MoPAs (Cm)

The starting structure is that of WAs2 (C2/m), with half of the As replaced by P and W replaced by Mo in one ordered arrangement.

We optimised the atoms and lattice with plane-wave r2SCAN in VASP, keeping the symmetry. For comparison we relaxed it with PBEsol (VASP) and the machine-learned potential SevenNet-0.

Computing times, on virtual CPUs of a shared server
Method | k-points | One run
r2SCAN (VASP) | 13×13×6 | not given
r2SCAN (GPAW) | 13×13×6 | 5 min on 8 CPUs
PBEsol (VASP) | 13×13×6 | not given
rSCAN (VASP) | 13×13×6 | not given
SevenNet-0 | n/a | under 1 s on 1 CPU
One run is the wall time to compute the 6-atom cell from scratch, at fixed geometry with those k-points, plus any analysis of its bands, orbitals and charges, which differs between methods.

The density of states is a broadened average over interpolated bands, and can be 20% or more from the value at the Fermi level itself. The formation energy's elemental references include orthorhombic P. The k-mesh alone can make changes of about 3% in the density of states, so its trend here is hardly resolved.

The crystal is monoclinic (Cm). Its primitive cell in POSCAR format:
MoPAs
1.0
4.3996 -1.6247 -0.0074
4.3996 1.6247 -0.0074
-3.7459 0 6.6438
P As Mo
2 2 2
Direct
0.4076 0.4076 0.0999
0.8488 0.8488 0.4712
0.6043 0.6043 0.8979
0.133 0.133 0.5265
0.8468 0.8468 0.7974
0.1596 0.1596 0.2072

At 0 K, SevenNet-0 finds no imaginary vibration in a supercell of 48 atoms.

Formation energy (eV/atom): r2SCAN gives −0.373, PBEsol gives −0.436, SevenNet-0 gives −0.445
Volume per atom (Å³): r2SCAN gives 15.81, PBEsol gives 15.46, SevenNet-0 gives 15.91
Bulk modulus (GPa): SevenNet-0 gives 141
Density of states at E_F (states/eV per atom): r2SCAN gives 0.26, PBEsol gives 0.28

It has no band gap in r2SCAN, and the states at the Fermi level are mainly Mo d.